Monoclinic MgZnSn2O6 from first principles

MgZnSn2O6 was derived from MgSiO3 (C2/m; itself made from Ga2O3 by substitution) by replacing 50% of the Mg by Zn in an ordered pattern, then replacing Si by Sn.

How was it computed?
The geometry is from PBEsol (VASP, 520 eV cutoff) under symmetry constraints. Single-point runs followed with the hybrid HSE06@PBE (GPAW). Values from the machine-learned potential MACE-MPA-0 follow a separate relaxation.

Computing times, on virtual CPUs of a shared server
Method | k-points | One run
PBEsol (VASP) | 9×5×9 | not given
r2SCAN (VASP) | 9×5×9 | not given
HSE06@PBE (GPAW) | 5×3×5 | 11 min on 8 CPUs
MACE-MPA-0 | n/a | under 1 s on 1 CPU
One run is the wall time to compute the 10-atom cell from scratch, at fixed geometry with those k-points, plus any analysis of its bands, orbitals and charges, which differs between methods.

The cell's proportions changed by 48% as it relaxed.

Where are the atoms?
Monoclinic, Cm (No. 8), with a = 11.218 Å, b = 3.204 Å, c = 7.062 Å, β = 107.3°
O 2a (0.4738, 0, 0.203), 2a (0.5280, 0, 0.793), 2a (0.1592, 0, 0.547), 2a (0.8386, 0, 0.454), 2a (0.7892, 0, 0.864), 2a (0.2172, 0, 0.128)
Zn 2a (0.6427, 0, 0.380)
Mg 2a (0.3523, 0, 0.630)
Sn 2a (0.1437, 0, 0.824), 2a (0.8555, 0, 0.177)

What does the calculation predict?
Property | Method and value
Band gap (eV) | PBEsol gives 1.54, HSE06@PBE gives 3.34
Formation energy (eV/atom) | PBEsol gives −1.857, MACE-MPA-0 gives −1.915
Volume per atom (Å³) | PBEsol gives 12.12, MACE-MPA-0 gives 12.83
Bulk modulus (GPa) | MACE-MPA-0 gives 42
Harmonic-mean electron mass (m_e) | PBEsol gives 0.242

In PBEsol the gap is indirect; the valence edge is mainly O p and Zn d; the conduction edge is mainly Sn s and O s. The force field rigid-ion Morse disagrees on the bulk modulus, giving 91 GPa.

What is known of its stability?
At 0 K, MACE-MPA-0 finds no imaginary vibration in a supercell of 80 atoms.